Relaxed structures: NaUO4

In NaUO4, every O atom was replaced by C, N, S or Se. Each began in the structure of NaUO4, and the atoms and the lattice relaxed within its symmetry.

NaUO4 (R-3m), relaxed in PBEsol (VASP):
{"group": "R-3m", "cell": {"a": 3.937, "c": 17.825}, "sites": [["Na", "3b", 0, 0, 0.5], ["O", "6c", 0, 0, 0.1051], ["O", "6c", 0, 0, 0.3365], ["U", "3a", 0, 0, 0]]}

NaUO4 (R-3m), relaxed in LDA (our DFT code):
{"group": "R-3m", "cell": {"a": 3.908, "c": 17.193}, "sites": [["Na", "3b", 0, 0, 0.5], ["O", "6c", 0, 0, 0.108], ["O", "6c", 0, 0, 0.3376], ["U", "3a", 0, 0, 0]]}

NaUO4 (R-3m), relaxed in MS-PBEl (VASP):
{"group": "R-3m", "cell": {"a": 3.971, "c": 18.226}, "sites": [["Na", "3b", 0, 0, 0.5], ["O", "6c", 0, 0, 0.1029], ["O", "6c", 0, 0, 0.3364], ["U", "3a", 0, 0, 0]]}

NaUO4 (R-3m), relaxed in HSE06 (our DFT code):
{"group": "R-3m", "cell": {"a": 3.969, "c": 17.668}, "sites": [["Na", "3b", 0, 0, 0.5], ["O", "6c", 0, 0, 0.1034], ["O", "6c", 0, 0, 0.3363], ["U", "3a", 0, 0, 0]]}

NaUN4 (R-3m), unstable to distortion according to a learned potential, relaxed in r2SCAN (our DFT code):
{"group": "R-3m", "cell": {"a": 3.9, "c": 18.013}, "sites": [["N", "6c", 0, 0, 0.1026], ["N", "6c", 0, 0, 0.3356], ["Na", "3b", 0, 0, 0.5], ["U", "3a", 0, 0, 0]]}

NaUN4 (R-3m), unstable to distortion according to a learned potential, relaxed in MS-PBEl (VASP):
{"group": "R-3m", "cell": {"a": 3.892, "c": 18.511}, "sites": [["N", "6c", 0, 0, 0.1004], ["N", "6c", 0, 0, 0.3351], ["Na", "3b", 0, 0, 0.5], ["U", "3a", 0, 0, 0]]}

NaUN4 (R-3m), unstable to distortion according to a learned potential, relaxed in HSE06 (our DFT code):
{"group": "R-3m", "cell": {"a": 3.875, "c": 18.264}, "sites": [["N", "6c", 0, 0, 0.0999], ["N", "6c", 0, 0, 0.3341], ["Na", "3b", 0, 0, 0.5], ["U", "3a", 0, 0, 0]]}

NaUS4 (R-3m), unstable to distortion according to a learned potential, relaxed in r2SCAN (our DFT code):
{"group": "R-3m", "cell": {"a": 4.777, "c": 21.019}, "sites": [["Na", "3b", 0, 0, 0.5], ["S", "6c", 0, 0, 0.1147], ["S", "6c", 0, 0, 0.3374], ["U", "3a", 0, 0, 0]]}

NaUS4 (R-3m), unstable to distortion according to a learned potential, relaxed in MS-PBEl (VASP):
{"group": "R-3m", "cell": {"a": 4.75, "c": 21.994}, "sites": [["Na", "3b", 0, 0, 0.5], ["S", "6c", 0, 0, 0.1095], ["S", "6c", 0, 0, 0.3354], ["U", "3a", 0, 0, 0]]}

NaUS4 (R-3m), unstable to distortion according to a learned potential, relaxed in HSE06 (our DFT code):
{"group": "R-3m", "cell": {"a": 4.736, "c": 21.443}, "sites": [["Na", "3b", 0, 0, 0.5], ["S", "6c", 0, 0, 0.1103], ["S", "6c", 0, 0, 0.3287], ["U", "3a", 0, 0, 0]]}

NaUSe4 (R-3m), unstable to distortion according to a learned potential, relaxed in LDA (our DFT code):
{"group": "R-3m", "cell": {"a": 4.862, "c": 21.004}, "sites": [["Na", "3b", 0, 0, 0.5], ["Se", "6c", 0, 0, 0.1241], ["Se", "6c", 0, 0, 0.3579], ["U", "3a", 0, 0, 0]]}

NaUSe4 (R-3m), unstable to distortion according to a learned potential, relaxed in r2SCAN (our DFT code):
{"group": "R-3m", "cell": {"a": 4.927, "c": 22.384}, "sites": [["Na", "3b", 0, 0, 0.5], ["Se", "6c", 0, 0, 0.1174], ["Se", "6c", 0, 0, 0.36], ["U", "3a", 0, 0, 0]]}

NaUSe4 (R-3m), unstable to distortion according to a learned potential, relaxed in MS-PBEl (VASP) (doubtful: this method may have relaxed the cell to another structure than the given one):
{"group": "R-3m", "cell": {"a": 5.017, "c": 22.533}, "sites": [["Na", "3b", 0, 0, 0.5], ["Se", "6c", 0, 0, 0.1137], ["Se", "6c", 0, 0, 0.3363], ["U", "3a", 0, 0, 0]]}

NaUSe4 (R-3m), unstable to distortion according to a learned potential, relaxed in HSE06 (our DFT code) (doubtful: this method may have relaxed the cell to another structure than the given one):
{"group": "R-3m", "cell": {"a": 5.016, "c": 21.701}, "sites": [["Na", "3b", 0, 0, 0.5], ["Se", "6c", 0, 0, 0.1163], ["Se", "6c", 0, 0, 0.3337], ["U", "3a", 0, 0, 0]]}
